Monoclinic Li2GeSe3 from first principles

Li2GeSe3 was built from Cu2GeS3 (Cc) by replacing Cu by Li, then replacing S by Se.

Structure relaxed by PBE in the program GPAW. Also run on that structure: r2SCAN (our DFT code). Relaxed separately: the machine-learned potential PET-MAD-S 1.6.

Computing times, on virtual CPUs of a shared Intel Xeon (Granite Rapids) server
Method | k-points | One run
PBE (GPAW) | 4×4×4 | 93 s on 2 CPUs
r2SCAN (our DFT code) | 4×4×4 | not given
PET-MAD-S 1.6 | n/a | under 1 s on 1 CPU
One run is the wall time to compute the 12-atom cell from scratch, at fixed geometry with those k-points, plus any analysis of its bands, orbitals and charges, which differs between methods.

The crystal is monoclinic (Cc). Its primitive cell in fractional coordinates:
a, b, c = 7.227, 7.227, 6.855 Å; α, β, γ = 96.93°, 96.93°, 122.25°
Se 0.7343 0.2664 0.4879
Se 0.2664 0.7343 0.9879
Se 0.07 0.9068 0.4651
Se 0.9068 0.07 0.9651
Se 0.579 0.4309 0.0145
Se 0.4309 0.579 0.5145
Li 0.1941 0.0084 0.8493
Li 0.876 0.38 0.8631
Li 0.0084 0.1941 0.3493
Li 0.38 0.876 0.3631
Ge 0.56 0.726 0.885
Ge 0.726 0.56 0.385

Li has 4 Se at 2.51 to 2.77 Å; Ge has 4 Se at 2.34 to 2.48 Å.

At 0 K, PET-MAD-S 1.6 finds no imaginary vibration in a supercell of 24 atoms.

Band gap (eV): PBE gives 1.58, r2SCAN gives 1.94
Formation energy (eV/atom): PBE gives −0.794, PET-MAD-S 1.6 gives −0.911
Volume per atom (Å³): PBE gives 24.44, PET-MAD-S 1.6 gives 23.79
Bulk modulus (GPa): PET-MAD-S 1.6 gives 30
Harmonic-mean electron mass (m_e): PBE gives 0.383
Harmonic-mean hole mass (m_e): PBE gives 0.57

In PBE the gap is direct; the valence edge is mainly Se p.